Computed properties of TaGa2F8 (C2/m)

TaGa2F8 was built from VB2F8 (C2/m) by replacing V by Ta, then replacing B by Ga.

How was it computed?
The DFT code relaxed the cell in r2SCAN+rVV10, with the DFT code's soft PAW datasets, plane waves to 500 eV, Gaussian smearing of 0.1 eV. A copy was also relaxed with rVV10.

Computing times, on virtual CPUs of a shared Intel Xeon server
Method | k-points | One run
r2SCAN+rVV10 | 7×7×6 | 2.8 min on 1 CPU
rVV10 | 7×7×6 | 1.9 min on 1 CPU
r2SCAN | 7×7×6 | 2.7 min on 4 CPUs
HSE06 | 7×7×6 | 95 s on 6 CPUs
One run is the wall time to compute the 11-atom cell from scratch, at fixed geometry with those k-points, plus any analysis of its bands, orbitals and charges, which differs between methods.

An atom moved by 1.6 Å as the cell relaxed, so its bonds may not be those that it was built with. The cell's proportions changed by 65% as it relaxed. A machine-learned potential finds that this structure, once disturbed, distorts and gains at least 110 meV per atom. The density of states is a broadened average over interpolated bands, and can be 20% or more from the value at the Fermi level itself.

Where are the atoms?
{"space_group": "C2/m (No. 12)", "abc_angstrom": [13.406, 4.975, 4.63], "angles": [90, 98.17, 90], "sites": [["Ga", "4i", 0.2599, 0, 0.6612], ["F", "4i", 0.1077, 0, 0.7658], ["F", "4i", 0.295, 0, 0.0498], ["F", "8j", 0.0697, 0.2586, 0.2505], ["Ta", "2a", 0, 0, 0]]}

What is known of its stability?
At 0 K, r2SCAN+rVV10 finds it unstable, with imaginary vibration at the zone centre (down to 72i cm⁻¹).

What does the calculation predict?
Property | r2SCAN+rVV10 | rVV10
Formation energy (eV/atom) | −2.773 | −2.680
Volume per atom (Å³) | 13.89 | 14.87
Density of states within 0.4 eV of E_F (states/eV per atom) | 0.05 | 0.08
Highest phonon at Γ (cm⁻¹) | 723 | 675

It has no band gap in r2SCAN+rVV10, and the states at the Fermi level are mainly Ga s and F p. It has none in HSE06 either.